Relaxed structures: Li3Cl2Br

In Li3Cl2Br, one Br atom in 5 was replaced by S, Se or Te. All runs used one cell of 30 atoms, in which the atoms and the lattice relaxed.

Li3Cl2Br (C2/m), relaxed in r2SCAN (VASP):
{"group": "C2/m", "cell": {"a": 6.397, "b": 11.062, "c": 3.686, "beta": 125.11}, "sites": [["Br", "2d", 0, 0.5, 0.5], ["Cl", "4h", 0, 0.1677, 0.5], ["Li", "2a", 0, 0, 0], ["Li", "4g", 0, 0.3228, 0]]}

Li3Cl2Br (started in C2/m), relaxed in PBEsol (GPAW) (doubtful: it relaxed to a cell whose proportions differ from the given one's by over 8%):
{"group": "Immm", "cell": {"a": 3.671, "b": 5.21, "c": 11.022}, "sites": [["Br", "2d", 0, 0.5, 0], ["Cl", "4j", 0, 0.5, 0.3329], ["Li", "2a", 0, 0, 0], ["Li", "4i", 0, 0, 0.3226]]}

S substituting for Br in Li3Cl2Br (C2/m), 1 in 5, spin-polarized, relaxed in r2SCAN (VASP):
{"group": "C2/m", "cell": {"a": 12.028, "b": 11.185, "c": 8.918, "beta": 118.25}, "sites": [["Br", "4i", 0.1038, 0, 0.9003], ["Br", "4i", 0.1901, 0.5, 0.3099], ["Cl", "4h", 0, 0.1626, 0.5], ["Cl", "8j", 0.1012, 0.3319, 0.9022], ["Cl", "8j", 0.1989, 0.1691, 0.2986], ["Li", "2b", 0, 0.5, 0], ["Li", "4g", 0, 0.1783, 0], ["Li", "4i", 0.1002, 0, 0.397], ["Li", "4i", 0.189, 0.5, 0.7869], ["Li", "8j", 0.0961, 0.317, 0.4057], ["Li", "8j", 0.2038, 0.178, 0.8041], ["S", "2d", 0, 0.5, 0.5]]}

S substituting for Br in Li3Cl2Br (C2/m), 1 in 5, spin-polarized, relaxed in PBEsol (GPAW) (doubtful: it relaxed to a cell whose proportions differ from the given one's by over 8%):
{"group": "C2/m", "cell": {"a": 11.929, "b": 11.166, "c": 8.852, "beta": 117.97}, "sites": [["Br", "4i", 0.1053, 0, 0.9013], ["Br", "4i", 0.1889, 0.5, 0.312], ["Cl", "4h", 0, 0.1606, 0.5], ["Cl", "8j", 0.1013, 0.3326, 0.9024], ["Cl", "8j", 0.1979, 0.1689, 0.2983], ["Li", "2b", 0, 0.5, 0], ["Li", "4g", 0, 0.1769, 0], ["Li", "4i", 0.0999, 0, 0.3937], ["Li", "4i", 0.1902, 0.5, 0.7841], ["Li", "8j", 0.0938, 0.3193, 0.4076], ["Li", "8j", 0.2038, 0.1784, 0.804], ["S", "2d", 0, 0.5, 0.5]]}

Se substituting for Br in Li3Cl2Br (C2/m), 1 in 5, spin-polarized, relaxed in r2SCAN (VASP):
{"group": "C2/m", "cell": {"a": 12.066, "b": 11.227, "c": 8.95, "beta": 118.12}, "sites": [["Br", "4i", 0.1033, 0, 0.8997], ["Br", "4i", 0.19, 0.5, 0.3095], ["Cl", "4h", 0, 0.1608, 0.5], ["Cl", "8j", 0.1021, 0.3312, 0.904], ["Cl", "8j", 0.1972, 0.1693, 0.2974], ["Li", "2b", 0, 0.5, 0], ["Li", "4g", 0, 0.178, 0], ["Li", "4i", 0.1003, 0, 0.3973], ["Li", "4i", 0.196, 0.5, 0.7938], ["Li", "8j", 0.0947, 0.3128, 0.4023], ["Li", "8j", 0.205, 0.1776, 0.805], ["Se", "2d", 0, 0.5, 0.5]]}

Se substituting for Br in Li3Cl2Br (C2/m), 1 in 5, spin-polarized, relaxed in PBEsol (GPAW) (doubtful: it relaxed to a cell whose proportions differ from the given one's by over 8%):
{"group": "C2/m", "cell": {"a": 11.976, "b": 11.212, "c": 8.89, "beta": 117.95}, "sites": [["Br", "4i", 0.1039, 0, 0.8995], ["Br", "4i", 0.1889, 0.5, 0.3112], ["Cl", "4h", 0, 0.1597, 0.5], ["Cl", "8j", 0.1022, 0.3319, 0.9046], ["Cl", "8j", 0.197, 0.1688, 0.2973], ["Li", "2b", 0, 0.5, 0], ["Li", "4g", 0, 0.1772, 0], ["Li", "4i", 0.1009, 0, 0.3957], ["Li", "4i", 0.196, 0.5, 0.7944], ["Li", "8j", 0.0945, 0.3147, 0.4032], ["Li", "8j", 0.2035, 0.1786, 0.8035], ["Se", "2d", 0, 0.5, 0.5]]}

Te substituting for Br in Li3Cl2Br (C2/m), 1 in 5, spin-polarized, relaxed in r2SCAN (VASP):
{"group": "C2/m", "cell": {"a": 12.153, "b": 11.299, "c": 9.061, "beta": 117.79}, "sites": [["Br", "4i", 0.1022, 0, 0.8956], ["Br", "4i", 0.1912, 0.5, 0.3066], ["Cl", "4h", 0, 0.1595, 0.5], ["Cl", "8j", 0.104, 0.3297, 0.909], ["Cl", "8j", 0.1927, 0.1681, 0.2915], ["Li", "2b", 0, 0.5, 0], ["Li", "4g", 0, 0.1735, 0], ["Li", "4i", 0.1026, 0, 0.4005], ["Li", "4i", 0.2035, 0.5, 0.8136], ["Li", "8j", 0.0855, 0.306, 0.3802], ["Li", "8j", 0.2048, 0.1799, 0.8017], ["Te", "2d", 0, 0.5, 0.5]]}

Te substituting for Br in Li3Cl2Br (C2/m), 1 in 5, spin-polarized, relaxed in PBEsol (GPAW) (doubtful: it relaxed to a cell whose proportions differ from the given one's by over 8%):
{"group": "C2/m", "cell": {"a": 12.07, "b": 11.291, "c": 8.981, "beta": 117.87}, "sites": [["Br", "4i", 0.1014, 0, 0.8954], ["Br", "4i", 0.1901, 0.5, 0.3085], ["Cl", "4h", 0, 0.1582, 0.5], ["Cl", "8j", 0.1038, 0.3306, 0.9085], ["Cl", "8j", 0.1949, 0.1679, 0.294], ["Li", "2b", 0, 0.5, 0], ["Li", "4g", 0, 0.1762, 0], ["Li", "4i", 0.1027, 0, 0.3988], ["Li", "4i", 0.2049, 0.5, 0.8107], ["Li", "8j", 0.0912, 0.3074, 0.3903], ["Li", "8j", 0.2035, 0.1794, 0.802], ["Te", "2d", 0, 0.5, 0.5]]}
